Relaxed structures: TaNb3

Biaxial strain was applied to TaNb3 in the (001) plane. Positive strain is tensile. The atoms and the rest of the lattice relaxed, so that the only stress is the imposed one.

TaNb3 (Fm-3m), -2% biaxial strain in the (001) plane, relaxed in PBEsol (GPAW):
{"group": "I4/mmm", "cell": {"a": 4.536, "c": 6.691}, "sites": [["Nb", "2b", 0, 0, 0.5], ["Nb", "4d", 0, 0.5, 0.25], ["Ta", "2a", 0, 0, 0]]}

TaNb3 (Fm-3m), -1% biaxial strain in the (001) plane, relaxed in PBEsol (GPAW):
{"group": "I4/mmm", "cell": {"a": 4.582, "c": 6.617}, "sites": [["Nb", "2b", 0, 0, 0.5], ["Nb", "4d", 0, 0.5, 0.25], ["Ta", "2a", 0, 0, 0]]}

TaNb3 (Fm-3m), +1% biaxial strain in the (001) plane, relaxed in PBEsol (GPAW):
{"group": "I4/mmm", "cell": {"a": 4.675, "c": 6.475}, "sites": [["Nb", "2b", 0, 0, 0.5], ["Nb", "4d", 0, 0.5, 0.25], ["Ta", "2a", 0, 0, 0]]}

TaNb3 (Fm-3m), +2% biaxial strain in the (001) plane, relaxed in PBEsol (GPAW):
{"group": "I4/mmm", "cell": {"a": 4.721, "c": 6.406}, "sites": [["Nb", "2b", 0, 0, 0.5], ["Nb", "4d", 0, 0.5, 0.25], ["Ta", "2a", 0, 0, 0]]}

TaNb3 (Fm-3m), +2% biaxial strain in the (001) plane, other dimensions held, relaxed in PBEsol (GPAW):
{"group": "I4/mmm", "cell": {"a": 4.721, "c": 6.546}, "sites": [["Nb", "2b", 0, 0, 0.5], ["Nb", "4d", 0, 0.5, 0.25], ["Ta", "2a", 0, 0, 0]]}
